OsCrO4 (C2/m)

The starting structure is that of ReCrO4 (C2/m), with Re replaced by Os.

VASP relaxed the atoms and the lattice in PBE+U, with PBE PAW potentials (O, Cr_pv, Os), a 520 eV cutoff, Gaussian smearing of 0.05 eV, U = 3.7 eV on Cr d and 5×5×5 k-points along the computed cell's own vectors. r2SCAN was run once at that geometry, with no U, from the same starting spins. Its potential for Cr has the 3p shell in the core. The spins are collinear and spin–orbit coupling is left out, so no moment has an orbital part. An atom's moment is the part within a sphere round it, so the atoms' moments needn't add up to the cell's. In a test, such moments on V to Ni lay typically 0.2 to 0.4 μB from measured ordered moments. In a test, a search of spin orders like the one below ended with antiparallel spins for three in four known antiferromagnets, and with parallel ones for seven in eight ferromagnets.

Computing times, on virtual CPUs of a shared Intel Xeon server
Method | k-points | Work | Runs | Total CPU time
PBE+U (VASP) | 5×5×5 | 1 cell of 12 atoms, relaxed | 12 | 3 h
r2SCAN (VASP) | 5×5×5 | 1 cell of 12 atoms, fixed geometry | 1 | 31 min
A total includes any relaxation, mostly from another method's geometry, and further runs for band edges, spin states, other properties or references, whose cells and meshes can differ.

In a metal, r2SCAN tends to overstate moments. The PBE+U formation energy is against the pure elements, each relaxed by the same method but with no U on Cr. It includes the fitted corrections of Wang et al. (2021) that the Materials Project uses: −0.687 eV for each O and −1.999 eV for each Cr. In a test on known compounds, such values lay typically 0.05 eV per atom from measured enthalpies, and over 0.18 in one case of ten. It doesn't show whether the crystal is stable against other compounds.

The crystal is monoclinic (C2/m). Its 12-atom cell in POSCAR format:
OsCrO4
1.0
4.6751 -2.9006 0.0037
4.6751 2.9006 0.0037
-0.1846 0 4.7358
O Cr Os
8 2 2
Direct
0.909 0.909 0.1795
0.091 0.091 0.8205
0.6161 0.6161 0.7944
0.3839 0.3839 0.2056
0.1141 0.5924 0.6961
0.4076 0.8859 0.3039
0.8859 0.4076 0.3039
0.5924 0.1141 0.6961
0.2381 0.2381 0.5082
0.7619 0.7619 0.4918
0.7256 0.2744 0
0.2744 0.7256 0

Spin moments in μB, in the same order of atoms:
PBE+U: −0.06 −0.06 −0.02 −0.02 −0.11 −0.11 −0.11 −0.11 2.81 2.81 −0.60 −0.60
r2SCAN: −0.09 −0.09 −0.05 −0.05 −0.10 −0.10 −0.10 −0.10 2.67 2.67 −0.79 −0.79

Net spin moment of the 12-atom cell: PBE+U gives 3.84 μB, r2SCAN gives 3.16 μB
Formation energy: PBE+U gives −1.808 eV/atom
Volume: PBE+U gives 10.70 Å³ per atom

In PBE+U the state given has antiparallel spins that don't cancel, and no gap or one of under 0.1 eV. Its spins started with sizes of 4 μB on Cr and 1 μB on Os. The crystal was first relaxed from a start with parallel spins, and two other patterns of signs were then tried at that geometry. The first state is the one given. The nearest other had antiparallel spins that cancel, and lay 48 meV per atom of Cr or Os above it. An order that wasn't tried may lie lower. The relaxation kept the symmetry of the atoms and their starting spins. Any distortions of under 0.02 Å were then averaged out. r2SCAN reached another spin state than PBE+U did.